Relaxed structures: Si5C

The outermost plane of Si on both faces of a (11-20) film of Si5C was replaced by Ge or Sn. The film has 24 atoms in its cell. They relaxed, at the in-plane lattice that an earlier step gave it.

A (11-20) film of Si5C, about 7 Å thick ({110} on the underlying cubic axes), relaxed in PBE (VASP):
24
Lattice="9.0246 0 0 0 6.267 0 0 0 18.4161" pbc="T T F"
Si 7.28 0.871 5.991
Si 1.777 5.102 5.973
Si 0.591 0.732 6.713
Si 6.44 2.923 6.849
C 4.688 3.344 7.143
Si 3.865 5.031 7.191
Si 0.842 4.407 8.082
Si 6.516 0.196 8.188
C 4.582 0.121 8.307
Si 3.958 2.099 8.332
Si 1.583 2.159 8.282
Si 7.513 4.35 8.29
Si 7.513 1.217 10.126
C 4.582 3.255 10.109
Si 3.958 5.232 10.084
Si 1.583 5.292 10.134
Si 6.516 3.329 10.228
Si 0.842 1.273 10.334
Si 3.865 1.898 11.225
C 4.688 0.21 11.274
Si 6.44 6.056 11.567
Si 0.591 3.865 11.703
Si 1.777 1.969 12.443
Si 7.28 4.004 12.425

A (11-20) film of Si5C, about 7 Å thick ({110} on the underlying cubic axes), with Ge for the outermost Si, relaxed in PBE (VASP):
24
Lattice="9.0246 0 0 0 6.267 0 0 0 19.5077" pbc="T T F"
Ge 7.254 0.817 6.419
Ge 1.803 5.053 6.37
Si 0.616 0.723 7.226
Si 6.443 2.913 7.388
C 4.7 3.347 7.693
Si 3.894 5.035 7.714
Si 0.837 4.454 8.636
Si 6.495 0.207 8.748
Si 1.575 2.184 8.813
Si 7.504 4.361 8.831
C 4.561 0.12 8.876
Si 3.952 2.119 8.888
C 4.561 3.254 10.631
Si 3.952 5.253 10.62
Si 7.504 1.228 10.677
Si 1.575 5.317 10.695
Si 6.495 3.341 10.76
Si 0.837 1.321 10.872
C 4.7 0.214 11.814
Si 3.894 1.902 11.794
Si 6.443 6.047 12.12
Si 0.616 3.857 12.282
Ge 1.803 1.919 13.138
Ge 7.254 3.95 13.088

A (11-20) film of Si5C, about 7 Å thick ({110} on the underlying cubic axes), with Sn for the outermost Si, relaxed in PBE (VASP):
24
Lattice="9.0246 0 0 0 6.267 0 0 0 19.5077" pbc="T T F"
Sn 1.908 4.981 6.031
Sn 7.192 0.674 6.163
Si 0.656 0.666 7.225
Si 6.443 2.883 7.366
Si 4.005 5.069 7.644
C 4.724 3.354 7.705
Si 0.808 4.565 8.625
Si 6.437 0.232 8.762
Si 1.549 2.241 8.786
Si 7.474 4.372 8.825
C 4.51 0.131 8.93
Si 3.929 2.167 8.913
C 4.51 3.264 10.578
Si 3.929 5.3 10.595
Si 7.474 1.239 10.683
Si 6.437 3.365 10.746
Si 1.549 5.374 10.722
Si 0.808 1.432 10.882
C 4.724 0.22 11.802
Si 4.005 1.935 11.864
Si 6.443 6.017 12.142
Si 0.656 3.8 12.283
Sn 7.192 3.808 13.345
Sn 1.908 1.847 13.477
